Relaxed structures: Co

In pure Co, every Co atom was replaced by Cu, Pd or Ir. Each began in the structure of Co, and the atoms and the lattice relaxed within its symmetry.

Co (Fd-3m), spin-polarized, relaxed in WC (Quantum ESPRESSO):
{"group": "Fd-3m", "origin": 2, "cell": {"a": 6.414}, "sites": [["Co", "8a", 0.125, 0.125, 0.125], ["Co", "16d", 0, 0, 0.5]]}

Co (Fd-3m), spin-polarized, relaxed in LDA (SIESTA):
{"group": "Fd-3m", "origin": 2, "cell": {"a": 6.342}, "sites": [["Co", "8a", 0.125, 0.125, 0.125], ["Co", "16d", 0, 0, 0.5]]}

Cu (Fd-3m), unstable to distortion according to a learned potential, relaxed in PBEsol (VASP):
{"group": "Fd-3m", "origin": 2, "cell": {"a": 6.613}, "sites": [["Cu", "8a", 0.125, 0.125, 0.125], ["Cu", "16d", 0, 0, 0.5]]}

Cu (Fd-3m), unstable to distortion according to a learned potential, relaxed in WC (Quantum ESPRESSO):
{"group": "Fd-3m", "origin": 2, "cell": {"a": 6.608}, "sites": [["Cu", "8a", 0.125, 0.125, 0.125], ["Cu", "16d", 0, 0, 0.5]]}

Pd (Fd-3m), relaxed in PBEsol (VASP):
{"group": "Fd-3m", "origin": 2, "cell": {"a": 7.171}, "sites": [["Pd", "8a", 0.125, 0.125, 0.125], ["Pd", "16d", 0, 0, 0.5]]}

Pd (Fd-3m), relaxed in WC (Quantum ESPRESSO):
{"group": "Fd-3m", "origin": 2, "cell": {"a": 7.203}, "sites": [["Pd", "8a", 0.125, 0.125, 0.125], ["Pd", "16d", 0, 0, 0.5]]}

Ir (Fd-3m), unstable to distortion according to a learned potential, relaxed in PBEsol (VASP):
{"group": "Fd-3m", "origin": 2, "cell": {"a": 7.139}, "sites": [["Ir", "8a", 0.125, 0.125, 0.125], ["Ir", "16d", 0, 0, 0.5]]}

Ir (Fd-3m), unstable to distortion according to a learned potential, relaxed in WC (Quantum ESPRESSO):
{"group": "Fd-3m", "origin": 2, "cell": {"a": 7.155}, "sites": [["Ir", "8a", 0.125, 0.125, 0.125], ["Ir", "16d", 0, 0, 0.5]]}
